Relaxed structures: InGaP2

In InGaP2, one P atom in 14 (next to 1 P) was replaced by Si or S. All runs used one cell of 28 atoms, in which the atoms and the lattice relaxed.

Si substituting for P (next to 1 P) in InGaP2 (R3m), 1 in 14, relaxed in PBEsol (VASP):
{"group": "R3", "cell": {"a": 10.495, "c": 20.115}, "sites": [["Ga", "3a", 0, 0, 0.4307], ["Ga", "9b", 0.0476, 0.2389, 0.0987], ["Ga", "9b", 0.1414, 0.7153, 0.4319], ["In", "3a", 0, 0, 0.5615], ["In", "9b", 0.0476, 0.2405, 0.2289], ["In", "9b", 0.1439, 0.7143, 0.562], ["P", "3a", 0, 0, 0.0606], ["P", "9b", 0.0482, 0.2376, 0.7245], ["P", "9b", 0.0485, 0.2372, 0.6157], ["P", "9b", 0.1431, 0.7135, 0.9476], ["P", "9b", 0.1434, 0.7149, 0.0565], ["Si", "3a", 0, 0, 0.9498]]}

S substituting for P (next to 1 P) in InGaP2 (R3m), 1 in 14, relaxed in PBEsol (VASP):
{"group": "R3", "cell": {"a": 10.495, "c": 20.103}, "sites": [["Ga", "3a", 0, 0, 0.4313], ["Ga", "9b", 0.0486, 0.2396, 0.0994], ["Ga", "9b", 0.144, 0.7148, 0.4292], ["In", "3a", 0, 0, 0.5621], ["In", "9b", 0.0516, 0.2396, 0.2295], ["In", "9b", 0.1403, 0.7149, 0.5593], ["P", "3a", 0, 0, 0.0645], ["P", "9b", 0.0488, 0.2394, 0.7249], ["P", "9b", 0.0493, 0.2397, 0.6153], ["P", "9b", 0.1432, 0.7147, 0.0581], ["P", "9b", 0.1444, 0.7186, 0.9484], ["S", "3a", 0, 0, 0.9496]]}
